Relaxed structures: MoSe2

Biaxial strain was applied to a sheet of MoSe2 in its plane. Positive strain is tensile. Only the atoms relaxed in the strained cells.

A sheet of MoSe2, relaxed in PBE (GPAW):
6
Lattice="1.5978 -2.8724 0 5.2062 2.8959 0 0 0 16.8358" pbc="T T F"
Se 5.147 -0.856 6.547
Se 1.711 -0.887 7.012
Mo 4.912 0.893 8.337
Mo 3.724 -1.648 8.499
Se 1.719 -2.763 9.823
Se 3.488 0.101 10.289

A sheet of MoSe2, -1.5% biaxial strain in its plane, relaxed in PBE (GPAW):
6
Lattice="1.5743 -2.8302 0 5.1268 2.8517 0 0 0 16.8358" pbc="T T F"
Se 5.068 -0.846 6.534
Se 1.683 -0.876 6.981
Mo 4.843 0.882 8.34
Mo 3.662 -1.628 8.496
Se 1.695 -2.722 9.855
Se 3.437 0.1 10.302

A sheet of MoSe2, +1.5% biaxial strain in its plane, relaxed in PBE (GPAW):
6
Lattice="1.6222 -2.9164 0 5.2829 2.9386 0 0 0 16.8358" pbc="T T F"
Se 5.226 -0.87 6.561
Se 1.739 -0.9 7.04
Mo 4.98 0.903 8.335
Mo 3.785 -1.671 8.501
Se 1.742 -2.807 9.796
Se 3.538 0.101 10.275

A sheet of MoSe2, +3% biaxial strain in its plane, relaxed in PBE (GPAW):
6
Lattice="1.6462 -2.9595 0 5.361 2.982 0 0 0 16.8358" pbc="T T F"
Se 5.304 -0.882 6.576
Se 1.769 -0.911 7.066
Mo 5.049 0.914 8.334
Mo 3.844 -1.694 8.502
Se 1.764 -2.851 9.77
Se 3.59 0.102 10.26
